Relaxed structures: Fe6SnGe2Si3

In Fe6SnGe2Si3, every Ge atom was replaced by Al or Pb. Each began in the structure of Fe6SnGe2Si3, and the atoms and the lattice relaxed within its symmetry.

Fe6SnGe2Si3 (P3m1), spin-polarized, relaxed in PBEsol (GPAW):
{"group": "P3m1", "cell": {"a": 4.993, "c": 7.596}, "sites": [["Fe", "3d", 0.0022, 0.5011, 0.7531], ["Fe", "3d", 0.0023, 0.5012, 0.2466], ["Ge", "1a", 0, 0, 0.247], ["Ge", "1c", "2/3", "1/3", 0.5004], ["Si", "1b", "1/3", "2/3", 0.5007], ["Si", "1b", "1/3", "2/3", 0.9992], ["Si", "1c", "2/3", "1/3", 0.9992], ["Sn", "1a", 0, 0, 0.7545]]}

Fe6SnPb2Si3 (P3m1), held on the lattice of Fe6SnGe2Si3, spin-polarized, relaxed in PBEsol (GPAW):
{"group": "P3m1", "cell": {"a": 4.994, "c": 7.594}, "sites": [["Fe", "3d", 0.0091, 0.5045, 0.7646], ["Fe", "3d", 0.0096, 0.5048, 0.2354], ["Pb", "1a", 0, 0, 0.2364], ["Pb", "1c", "2/3", "1/3", 0.5004], ["Si", "1b", "1/3", "2/3", 0.5013], ["Si", "1b", "1/3", "2/3", 0.9992], ["Si", "1c", "2/3", "1/3", 0.9992], ["Sn", "1a", 0, 0, 0.7633]]}
